Computed properties of Ba2HfZrP4 (P2/m)

Ba2HfZrP4 was modelled from Sr2HfZrP4 (P2/m) by replacing Sr by Ba.

Method
Structure relaxed by PBEsol in a DFT program. Relaxed separately: the hybrid HSE06, the machine-learned potential MACE-MPA-0 and r2SCAN.

Computing times, on virtual CPUs of a shared AMD EPYC server
Method | k-points | One run
PBEsol | 6×9×5 | 60 s on 1 CPU
r2SCAN | 6×9×5 | 62 s on 1 CPU
HSE06 | 5×7×4 | 87 s on 4 CPUs
MACE-MPA-0 | n/a | under 1 s on 1 CPU
One run is the wall time to compute the 8-atom cell from scratch, at fixed geometry with those k-points, plus any analysis of its bands, orbitals and charges, which differs between methods.

The formation energy's elemental references include orthorhombic P. HSE06 tends to make a metal's bands too wide and its moments too large, so a GGA is often nearer to measurement. The density of states is a broadened average over interpolated bands, and can be 20% or more from the value at the Fermi level itself.

Structure
The crystal is monoclinic, P2/m (No. 10), with a = 6.778 Å, b = 3.904 Å, c = 7.505 Å, β = 107.4°. Its sites are P 2m (0.230, 0, 0.697), 2n (0.265, 1/2, 0.302); Ba 1a (0, 0, 0), 1e (1/2, 1/2, 0); Zr 1g (1/2, 0, 1/2); Hf 1f (0, 1/2, 1/2).

Properties
Property | PBEsol | HSE06 | MACE-MPA-0 | r2SCAN
Formation energy (eV/atom) | −1.181 | −1.291 | −1.126 | −1.342
Volume per atom (Å³) | 23.69 | 24.59 | 24.87 | 24.80
Bulk modulus (GPa) | 77 | n/a | 71 | 76
Density of states at E_F (states/eV per atom) | 0.19 | 0.08 | n/a | 0.12
Shear modulus (GPa) | 45 | n/a | 45 | 48
Debye temperature from elasticity (K) | 320 | n/a | 320 | 330
Highest phonon at Γ (cm⁻¹) | 314 | 319 | 302 | 317

It has no band gap in PBEsol. It has none in HSE06 either.

Stability
At 0 K, PBEsol finds no imaginary vibration at the zone centre.